Relaxed structures: HfO2

In HfO2, one Hf atom in 8 was replaced by Ti, Cu or Y. All runs used one cell of 24 atoms, in which the atoms and the lattice relaxed.

Ti substituting for Hf in HfO2 (P21/c), 1 in 8, relaxed in PBEsol (Quantum ESPRESSO):
24
Lattice="4.1911 -0.0197 5.1696 -5.0756 5.1497 -0.0082 -5.0538 -5.1281 0.0131" pbc="T T T"
O -7.342 1.322 0.108
O -2.272 1.314 0.098
O -5.563 -0.823 0.789
O -0.506 -0.834 0.835
Hf -8.9 0.219 1.095
Hf -3.829 0.233 1.073
Hf -1.685 -2.354 1.54
Hf -1.644 2.777 1.483
O -4.965 -3.386 1.82
O -5.024 1.72 1.777
O -3.229 -1.227 2.483
O -3.174 3.893 2.477
O -2.753 -3.866 2.734
O -2.707 1.256 2.684
O -0.903 -1.702 3.401
O -0.859 3.392 3.41
Ti 0.678 2.298 3.642
Hf -4.28 2.351 3.655
Hf -2.139 -0.25 4.078
Hf 2.97 -0.215 4.104
O -0.356 0.902 4.314
O -5.447 0.863 4.38
O -3.683 -1.389 5.032
O 1.406 -1.344 5.067

Y substituting for Hf in HfO2 (P21/c), 1 in 8, relaxed in PBEsol (Quantum ESPRESSO):
24
Lattice="4.288 0.0135 5.2091 -5.1796 5.1685 0.0143 -5.2098 -5.198 0.0118" pbc="T T T"
O -7.556 1.333 0.108
O -2.337 1.284 0.167
O -5.621 -0.965 0.833
O -0.454 -0.934 0.773
Hf -9.13 0.191 1.103
Hf -3.922 0.202 1.094
Hf -1.71 -2.386 1.526
Hf -1.731 2.805 1.542
O -5.237 -3.54 1.744
O -5.157 1.675 1.825
O -3.201 -1.208 2.487
O -3.38 3.912 2.529
O -2.755 -3.973 2.65
O -2.813 1.283 2.747
O -0.946 -1.729 3.426
O -1.035 3.54 3.363
Y -4.402 -2.766 3.707
Hf -4.378 2.376 3.712
Hf 2.993 -0.176 4.127
Hf -2.151 -0.211 4.162
O -5.617 0.863 4.414
O -0.456 0.82 4.461
O 1.453 -1.326 5.114
O -3.676 -1.26 5.21
